Orthorhombic DyCo2Ru3 from first principles

DyCo2Ru3 was modelled from YCo5 (P6/mmm) by replacing Y by Dy, then replacing 60% of the Co by Ru in an ordered pattern.

The geometry is from PBEsol (VASP, 500 eV cutoff) under symmetry constraints. Single-point runs followed with r2SCAN (VASP). Values from the machine-learned potential MACE-MPA-0 follow a separate relaxation.

Computing times, on virtual CPUs of a shared Intel Xeon server
Method | k-points | One run
PBEsol (VASP) | 9×9×10 | 5.1 min on 16 CPUs
r2SCAN (VASP) | 9×9×10 | 33 min on 16 CPUs
MACE-MPA-0 | n/a | under 1 s on 1 CPU
One run is the wall time to compute the 6-atom cell from scratch, at fixed geometry with those k-points, plus any analysis of its bands, orbitals and charges, which differs between methods.

PBEsol: Without U the 4f levels lie too near the Fermi level. r2SCAN: Without U the 4f levels lie too near the Fermi level. The density of states is a broadened average over interpolated bands, and can be 20% or more from the value at the Fermi level itself. The spins were started parallel, and another order may lie lower.

Property | PBEsol | MACE-MPA-0 | r2SCAN
Formation energy (eV/atom) | 0.055 | 0.009 | n/a
Spin moment per atom (μB) | 0.95 | n/a | 1.64
Volume per atom (Å³) | 14.65 | 15.61 | n/a
Bulk modulus (GPa) | n/a | 168 | n/a
Density of states within 0.4 eV of E_F (states/eV per atom) | 2.16 | n/a | 1.34

It has no band gap in PBEsol, and the states at the Fermi level are mainly Dy f, Co d and Ru d.

At 0 K, MACE-MPA-0 finds it unstable, with imaginary vibration in a supercell of 48 atoms (down to 44i cm⁻¹). In PBEsol it is unstable against its elements.

The crystal is orthorhombic (Cmmm). Its primitive cell in JSON:
{"lattice_angstrom": [[2.423, 0.0, 4.1967], [2.5967, 0.0, -4.297], [0.0, 4.1247, 0.0]], "species": ["Ru", "Ru", "Ru", "Co", "Co", "Dy"], "fractional": [[0.3163, 0.6325, 0.0], [0.6837, 0.3675, 0.0], [0.5, 0.0, 0.5], [0.0, 0.5, 0.5], [0.5, 0.5, 0.5], [0.0, 0.0, 0.0]]}